Relaxed structures: SnSe

The crystal structure of SnSe was changed from Cmcm to zinc blende, rocksalt or Pmmn. The composition was held, and the atoms and the lattice relaxed within each structure's symmetry.

SnSe (Cmcm), unstable to distortion according to a learned potential, relaxed in r2SCAN+rVV10 (VASP):
{"group": "Cmcm", "cell": {"a": 4.244, "b": 11.77, "c": 4.223}, "sites": [["Se", "4c", 0, 0.3551, 0.25], ["Sn", "4c", 0, 0.1251, 0.25]]}

SnSe (Cmcm), unstable to distortion according to a learned potential, relaxed in LDA (CP2K):
{"group": "Cmcm", "cell": {"a": 4.192, "b": 11.483, "c": 4.177}, "sites": [["Se", "4c", 0, 0.3591, 0.25], ["Sn", "4c", 0, 0.1247, 0.25]]}

SnSe (F-43m), unstable to distortion according to a learned potential, relaxed in rev-vdW-DF2 (VASP):
{"group": "F-43m", "cell": {"a": 6.727}, "sites": [["Se", "4d", 0.25, 0.25, 0.75], ["Sn", "4a", 0, 0, 0]]}

SnSe (F-43m), unstable to distortion according to a learned potential, relaxed in r2SCAN+rVV10 (VASP):
{"group": "F-43m", "cell": {"a": 6.678}, "sites": [["Se", "4d", 0.25, 0.25, 0.75], ["Sn", "4a", 0, 0, 0]]}
